Relaxed structures: In2PAs

One point defect at a time was put into In2PAs: P vacancy; As vacancy. The perfect cell has 32 atoms. Its lattice was held, and the atoms relaxed.

A neutral P vacancy in In2PAs (P-4m2), 32-atom cell, relaxed in LDA (GPAW):
{"group": "I-42m", "cell": {"a": 11.829, "c": 11.822}, "sites": [["As", "16j", 0.0023, 0.2451, 0.7571], ["In", "8i", 0.1147, 0.1147, 0.9004], ["In", "8i", 0.1248, 0.1248, 0.3755], ["In", "16j", 0.1247, 0.3727, 0.6233], ["P", "2b", 0, 0, 0.5], ["P", "4c", 0, 0.5, 0], ["P", "8i", 0.2494, 0.2494, 0.5005]]}

A neutral As vacancy in In2PAs (P-4m2), 32-atom cell, relaxed in LDA (GPAW):
{"group": "I-42m", "cell": {"a": 11.829, "c": 11.822}, "sites": [["As", "2b", 0, 0, 0.5], ["As", "4c", 0, 0.5, 0], ["As", "8i", 0.2324, 0.2324, 0.9949], ["In", "8i", 0.0966, 0.0966, 0.8672], ["In", "8i", 0.1328, 0.1328, 0.378], ["In", "16j", 0.1245, 0.3702, 0.1289], ["P", "16j", 0.0009, 0.2484, 0.2546]]}
